Relaxed structures: Ag2Se

In Ag2Se, every Ag atom was replaced by Na, Cu or Au. Each began in the structure of Ag2Se, and the atoms and the lattice relaxed within its symmetry.

Ag2Se (Cmcm), relaxed in PBEsol (VASP):
{"group": "Cmcm", "cell": {"a": 4.604, "b": 7.76, "c": 7.268}, "sites": [["Ag", "4b", 0, 0.5, 0], ["Ag", "4c", 0, 0.0667, 0.75], ["Se", "4c", 0, 0.2784, 0.25]]}

Ag2Se (Cmcm), relaxed in MS-PBEl (VASP):
{"group": "Cmcm", "cell": {"a": 4.619, "b": 7.962, "c": 7.849}, "sites": [["Ag", "4b", 0, 0.5, 0], ["Ag", "4c", 0, 0.0385, 0.75], ["Se", "4c", 0, 0.3061, 0.25]]}

Na2Se (P63/mmc), unstable to distortion according to a learned potential, relaxed in PBEsol (VASP):
{"group": "P6_3/mmc", "cell": {"a": 4.839, "c": 6.655}, "sites": [["Na", "2a", 0, 0, 0], ["Na", "2d", "1/3", "2/3", 0.75], ["Se", "2c", "1/3", "2/3", 0.25]]}

Cu2Se (Cmcm), relaxed in PBEsol (VASP):
{"group": "Cmcm", "cell": {"a": 3.998, "b": 7.432, "c": 6.872}, "sites": [["Cu", "4b", 0, 0.5, 0], ["Cu", "4c", 0, 0.025, 0.25], ["Se", "4c", 0, 0.2965, 0.75]]}

Au2Se (Cmcm), unstable to distortion according to a learned potential, relaxed in PBEsol (VASP):
{"group": "Cmcm", "cell": {"a": 4.431, "b": 8.195, "c": 7.316}, "sites": [["Au", "4a", 0, 0, 0], ["Au", "4c", 0, 0.4695, 0.25], ["Se", "4c", 0, 0.2032, 0.75]]}

Au2Se (Cmcm), unstable to distortion according to a learned potential, relaxed in r2SCAN (VASP):
{"group": "Cmcm", "cell": {"a": 4.661, "b": 8.311, "c": 7.327}, "sites": [["Au", "4b", 0, 0.5, 0], ["Au", "4c", 0, 0.0791, 0.25], ["Se", "4c", 0, 0.3008, 0.75]]}

Na2Se (Cmcm), held on the lattice of Ag2Se, relaxed in PBEsol (VASP):
{"group": "Cmcm", "cell": {"a": 4.604, "b": 7.76, "c": 7.268}, "sites": [["Na", "4a", 0, 0, 0], ["Na", "4c", 0, 0.3351, 0.75], ["Se", "4c", 0, 0.3273, 0.25]]}

Na2Se (Cmcm), held on the lattice of Ag2Se, relaxed in r2SCAN (VASP):
{"group": "Cmcm", "cell": {"a": 4.701, "b": 7.777, "c": 7.516}, "sites": [["Na", "4b", 0, 0.5, 0], ["Na", "4c", 0, 0.1635, 0.75], ["Se", "4c", 0, 0.1773, 0.25]]}
